Relaxed structures: La6Ni6Au6Sn11Sb

A second Sb atom was put on Sn sites at different distances from the first, in Sb-doped LaNiAuSn2. All runs used one cell of 30 atoms, in which the atoms and the lattice relaxed.

La6Ni6Au6Sn11Sb (Cmm2), relaxed in r2SCAN:
{"group": "Cmm2", "cell": {"a": 6.465, "b": 19.473, "c": 10.476}, "sites": [["Au", "4c", 0.25, 0.25, 0.9989], ["Au", "8f", 0.2472, 0.4156, 0.0026], ["La", "2a", 0, 0, 0.2529], ["La", "2b", 0, 0.5, 0.7472], ["La", "4e", 0, 0.1658, 0.7468], ["La", "4e", 0, 0.3336, 0.2516], ["Ni", "2a", 0, 0, 0.6117], ["Ni", "2b", 0, 0.5, 0.3888], ["Ni", "4e", 0, 0.1667, 0.3885], ["Ni", "4e", 0, 0.3336, 0.611], ["Sb", "2a", 0, 0, 0.8468], ["Sn", "2b", 0, 0.5, 0.1529], ["Sn", "4c", 0.25, 0.25, 0.4999], ["Sn", "4e", 0, 0.1675, 0.1522], ["Sn", "4e", 0, 0.3327, 0.8472], ["Sn", "8f", 0.25, 0.0834, 0.4993]]}

La6Ni6Au6Sn11Sb (Cmm2), relaxed in PBEsol:
{"group": "Cmm2", "cell": {"a": 6.407, "b": 19.292, "c": 10.375}, "sites": [["Au", "4c", 0.25, 0.25, 0.9993], ["Au", "8f", 0.2482, 0.416, 0.0017], ["La", "2a", 0, 0, 0.2538], ["La", "2b", 0, 0.5, 0.7467], ["La", "4e", 0, 0.1659, 0.7464], ["La", "4e", 0, 0.3336, 0.2522], ["Ni", "2a", 0, 0, 0.6118], ["Ni", "2b", 0, 0.5, 0.3889], ["Ni", "4e", 0, 0.1667, 0.3886], ["Ni", "4e", 0, 0.3335, 0.6111], ["Sb", "2a", 0, 0, 0.8465], ["Sn", "2b", 0, 0.5, 0.1531], ["Sn", "4c", 0.25, 0.25, 0.4999], ["Sn", "4e", 0, 0.1673, 0.1524], ["Sn", "4e", 0, 0.3328, 0.8472], ["Sn", "8f", 0.25, 0.4166, 0.4995]]}

La3Ni3Au3Sn5Sb (P1), close pair, relaxed in r2SCAN:
30
Lattice="4.5916 4.5912 -0.0009 -4.6087 9.1995 -0.0013 -0.0004 -0.0017 10.413" pbc="T T T"
Au 2.294 2.329 0.027
Au 4.558 4.591 0.031
Au -2.313 6.875 0.027
Au 0.014 9.198 0.026
Sn -0.011 2.31 1.586
Sn 0.002 6.882 1.567
Sn -0.018 11.489 1.592
La 2.302 4.592 2.631
La -2.316 9.194 2.643
La 2.283 9.194 2.613
Ni -0.008 6.894 4.04
Ni -0.014 2.274 4.074
Ni -0.003 11.514 4.074
Sb 0 -0.001 5.202
Sn 2.296 2.296 5.199
Sn -0.005 4.595 5.204
Sn -2.282 6.873 5.198
Sn 2.265 6.917 5.204
Sn -0.012 9.194 5.198
Ni 2.318 4.601 6.331
Ni -2.332 9.186 6.345
Ni 2.283 9.195 6.362
La 0.007 2.281 7.762
La -0.02 6.906 7.779
La -0.014 11.496 7.766
Sn -2.294 4.59 8.833
Sn 2.281 4.601 8.817
Sb -2.311 9.198 8.82
Au 0.001 4.586 10.4
Au 2.298 6.885 10.4

La3Ni3Au3Sn5Sb (P1), close pair, relaxed in PBEsol:
30
Lattice="4.5514 4.5511 -0.0007 -4.5651 9.1159 -0.001 -0.0003 -0.0013 10.3093" pbc="T T T"
Au 2.275 2.297 0.017
Au 4.53 4.55 0.02
Au -2.292 6.823 0.017
Au 0.006 9.116 0.016
Sn -0.008 2.289 1.573
Sn 0.001 6.824 1.556
Sn -0.015 11.385 1.579
La 2.284 4.552 2.613
La -2.295 9.112 2.628
La 2.265 9.112 2.597
Ni -0.012 2.254 4.033
Ni -0.006 6.832 4.004
Ni -0.001 11.411 4.034
Sn 2.276 2.276 5.149
Sn -2.263 6.814 5.149
Sn -0.01 9.113 5.148
Sb 0 0 5.152
Sn -0.003 4.552 5.152
Sn 2.25 6.852 5.152
Ni -2.285 4.561 6.299
Ni 2.298 4.561 6.271
Ni -2.309 9.104 6.284
La 0.007 2.259 7.68
La -0.017 6.844 7.696
La -0.011 11.395 7.683
Sn -2.274 4.549 8.744
Sn 2.262 4.558 8.73
Sb -2.286 9.115 8.73
Au 0.001 4.547 10.301
Au 2.278 6.824 10.3

La3Ni3Au3Sn5Sb (P2), far pair, relaxed in r2SCAN:
{"group": "P2", "cell": {"a": 6.492, "b": 10.412, "c": 10.291, "beta": 108.38}, "sites": [["Au", "1a", 0, 0.9989, 0], ["Au", "1c", 0.5, 0.9988, 0], ["Au", "2e", 0.1615, 0.0027, 0.33], ["Au", "2e", 0.3315, 0.0028, 0.6701], ["La", "1b", 0, 0.7476, 0.5], ["La", "1d", 0.5, 0.2523, 0.5], ["La", "2e", 0.1673, 0.2527, 0.8331], ["La", "2e", 0.3348, 0.7454, 0.168], ["Ni", "1b", 0, 0.3886, 0.5], ["Ni", "1d", 0.5, 0.6126, 0.5], ["Ni", "2e", 0.1706, 0.608, 0.8336], ["Ni", "2e", 0.3365, 0.3912, 0.1658], ["Sb", "1c", 0.5, 0.4998, 0], ["Sb", "1d", 0.5, 0.8488, 0.5], ["Sn", "1a", 0, 0.4998, 0], ["Sn", "1b", 0, 0.1516, 0.5], ["Sn", "2e", 0.1667, 0.4994, 0.3331], ["Sn", "2e", 0.167, 0.8467, 0.8349], ["Sn", "2e", 0.3317, 0.4994, 0.6631], ["Sn", "2e", 0.3321, 0.1523, 0.165]]}

La3Ni3Au3Sn5Sb (P2), far pair, relaxed in PBEsol:
{"group": "P2", "cell": {"a": 6.435, "b": 10.309, "c": 10.196, "beta": 108.39}, "sites": [["Au", "1a", 0, 0.9993, 0], ["Au", "1c", 0.5, 0.9992, 0], ["Au", "2e", 0.1633, 0.0017, 0.331], ["Au", "2e", 0.3323, 0.0018, 0.6692], ["La", "1b", 0, 0.7469, 0.5], ["La", "1d", 0.5, 0.2535, 0.5], ["La", "2e", 0.1676, 0.2535, 0.8332], ["La", "2e", 0.3349, 0.745, 0.1678], ["Ni", "1b", 0, 0.3889, 0.5], ["Ni", "1d", 0.5, 0.6124, 0.5], ["Ni", "2e", 0.1706, 0.6083, 0.8339], ["Ni", "2e", 0.3364, 0.3912, 0.1657], ["Sb", "1c", 0.5, 0.4998, 0], ["Sb", "1d", 0.5, 0.8483, 0.5], ["Sn", "1a", 0, 0.4998, 0], ["Sn", "1b", 0, 0.1519, 0.5], ["Sn", "2e", 0.1665, 0.4996, 0.3329], ["Sn", "2e", 0.1667, 0.8468, 0.8346], ["Sn", "2e", 0.3319, 0.4995, 0.6636], ["Sn", "2e", 0.3321, 0.1526, 0.1654]]}
